Trigonal ScVBr6 from first principles

ScVBr6 was derived from ScVCl6 (P-31m; itself made from ZrCl3 by substitution) by replacing Cl by Br.

The DFT code relaxed the cell in PBE+D3(BJ), with the DFT code's soft PAW datasets, plane waves to 420 eV, Gaussian smearing of 0.1 eV. That geometry also served for r2SCAN.

Computing times, on virtual CPUs of a shared Intel Xeon (Granite Rapids) server
Method | k-points | One run
PBE+D3(BJ) | 7×7×6 | 2.2 min on 2 CPUs
r2SCAN | 7×7×6 | 1.9 min on 2 CPUs
HSE06 | 4×4×3 | 3.8 min on 2 CPUs
One run is the wall time to compute the 8-atom cell from scratch, at fixed geometry with those k-points, plus any analysis of its bands, orbitals and charges, which differs between methods.

The density of states is a broadened average over interpolated bands, and can be 20% or more from the value at the Fermi level itself. The formation energy's elemental references include the Br2 molecule. The spins were started parallel, and another order may lie lower.

Property | Method and value
Formation energy (eV/atom) | PBE+D3(BJ) gives −1.478
Spin moment per atom (μB) | PBE+D3(BJ) gives 0.25, r2SCAN gives 0.25
Volume per atom (Å³) | PBE+D3(BJ) gives 29.16
Density of states at E_F (states/eV per atom) | PBE+D3(BJ) gives 0.74, r2SCAN gives 0.67

It has no band gap in PBE+D3(BJ), and the states at the Fermi level are mainly V d.

The crystal is trigonal (P-31m). Its primitive cell in extended XYZ format, in Å:
8
Lattice="6.5349 0 0 -3.2675 5.6594 0 0 0 6.3068" pbc="T T T"
Br 4.481 0 4.648
Br 2.24 3.88 1.659
Br 2.054 0 1.659
Br 1.027 1.779 4.648
Br -2.24 3.88 4.648
Br -1.027 1.779 1.659
Sc 0 0 0
V 0 0 3.153